Relaxed structures: ZrB2

Films of ZrB2 with (11-20) faces were cut to different thicknesses. Each has the bulk's composition, and bare surfaces. The in-plane lattice was held at the bulk's, and all atoms relaxed.

ZrB2 (P6/mmm), relaxed in LDA (GPAW):
{"group": "P6/mmm", "cell": {"a": 3.129, "c": 3.48}, "sites": [["B", "2d", "1/3", "2/3", 0.5], ["Zr", "1a", 0, 0, 0]]}

The (11-20) surface of ZrB2 (P6/mmm), 4.7 Å film, relaxed in LDA (GPAW):
9
Lattice="3.4798 0 0 0 5.4194 0 0 0 16.1376" pbc="T T F"
Zr 0 2.71 6.456
B 1.74 0.852 6.609
B 1.74 4.567 6.609
Zr 0 0 8.069
B 1.74 1.832 8.069
B 1.74 3.588 8.069
B 1.74 0.852 9.529
B 1.74 4.567 9.529
Zr 0 2.71 9.681

The (11-20) surface of ZrB2 (P6/mmm), 6.3 Å film, relaxed in LDA (GPAW):
12
Lattice="3.4798 0 0 0 5.4194 0 0 0 17.7064" pbc="T T F"
Zr 0 2.71 6.423
B 1.74 0.858 6.607
B 1.74 4.562 6.607
Zr 0 0 8.044
B 1.74 1.821 8.043
B 1.74 3.598 8.043
B 1.74 0.889 9.664
Zr 0 2.71 9.663
B 1.74 4.531 9.664
B 1.74 1.852 11.099
B 1.74 3.567 11.099
Zr 0 0 11.284

The (11-20) surface of ZrB2 (P6/mmm), 7.8 Å film, relaxed in LDA (GPAW):
15
Lattice="3.4798 0 0 0 5.4194 0 0 0 19.2752" pbc="T T F"
Zr 0 2.71 6.439
B 1.74 0.851 6.606
B 1.74 4.569 6.606
Zr 0 0 8.027
B 1.74 1.823 8.049
B 1.74 3.597 8.049
B 1.74 0.906 9.638
Zr 0 2.71 9.638
B 1.74 4.513 9.638
Zr 0 0 11.248
B 1.74 1.823 11.226
B 1.74 3.597 11.226
B 1.74 0.851 12.67
B 1.74 4.569 12.67
Zr 0 2.71 12.836

The (11-20) surface of ZrB2 (P6/mmm), 9.4 Å film, relaxed in LDA (GPAW):
18
Lattice="3.4798 0 0 0 5.4194 0 0 0 20.8439" pbc="T T F"
Zr 0 2.71 6.449
B 1.74 0.847 6.606
B 1.74 4.573 6.606
Zr 0 0 8.04
B 1.74 1.823 8.046
B 1.74 3.596 8.046
B 1.74 0.906 9.644
Zr 0 2.71 9.622
B 1.74 4.513 9.644
Zr 0 0 11.222
B 1.74 1.803 11.2
B 1.74 3.616 11.2
B 1.74 0.887 12.798
Zr 0 2.71 12.804
B 1.74 4.533 12.798
B 1.74 1.863 14.238
B 1.74 3.556 14.238
Zr 0 0 14.395
